Crystal record: KCdPS4 (I-4)

This crystal was derived from NaCdPS4 (I-4) by replacing Na by K.

Method
VASP relaxed the cell in HSE06, with PBE PAW potentials (P, S, K_sv, Cd), a 520 eV cutoff, Gaussian smearing of 0.02 eV, 25% exact exchange screened at 0.2 1/Å, and energies, forces and stresses corrected to twice the k-points along each axis by r2SCAN's change. That geometry also served for G0W0@HSE06 (VASP). A copy was also relaxed with r2SCAN (VASP).

Computing times, on virtual CPUs of a shared Intel Xeon server
Method | k-points | One run
HSE06 (VASP) | 3×3×3 | not given
r2SCAN (VASP) | 6×6×6 | not given
TASK (GPAW) | 6×6×6 | 2.5 min on 2 CPUs
DD-RSH-CAM (VASP) | 3×3×3 | not given
G0W0@HSE06 (VASP) | 2×2×2 | not given
evGW0@r2SCAN (VASP) | 2×2×2 | not given
One run is the wall time to compute the 7-atom cell from scratch, at fixed geometry with those k-points, plus any analysis of its bands, orbitals and charges, which differs between methods. One run of DD-RSH-CAM (VASP) leaves out the run for its permittivity. Semilocal runs correct the energies, forces and stresses of HSE06 (VASP) for a coarse k-mesh, and a single run's time leaves them out.

A machine-learned potential finds that this structure, once disturbed, distorts and gains at least 20 meV per atom. The G0W0@HSE06 gap is rough, as its basis and k-mesh aren't fully converged. The formation energy's elemental references include orthorhombic P and the S8 molecule. The HSE06 k-mesh is coarse, which can put its gap about 0.05 eV off.

Structure
{"space_group": "I-4 (No. 82)", "abc_angstrom": [6.838, 6.838, 9.074], "angles": [90, 90, 90], "sites": [["K", "2a", 0, 0, 0], ["P", "2d", 0.5, 0, 0.25], ["S", "8g", 0.3483, 0.2109, 0.1388], ["Cd", "2b", 0, 0, 0.5]]}

Properties
Method | Band gap (eV) | Formation energy (eV/atom) | Volume per atom (Å³) | Harmonic-mean electron mass (m_e)
HSE06 | 3.85 | −0.686 | 30.31 | 0.578
G0W0@HSE06 | 4.78 | n/a | n/a | n/a
r2SCAN | 3.16 | −0.740 | 29.91 | 0.648

In HSE06 the gap is indirect. The self-consistent evGW0@r2SCAN in the program VASP gives a band gap of 4.76 eV. TASK in the program GPAW disagrees on the harmonic-mean electron mass, giving 2.501 m_e.

Stability
At 0 K, the machine-learned potential SevenNet-0 finds it unstable, with imaginary vibration at the zone centre (down to 34i cm⁻¹).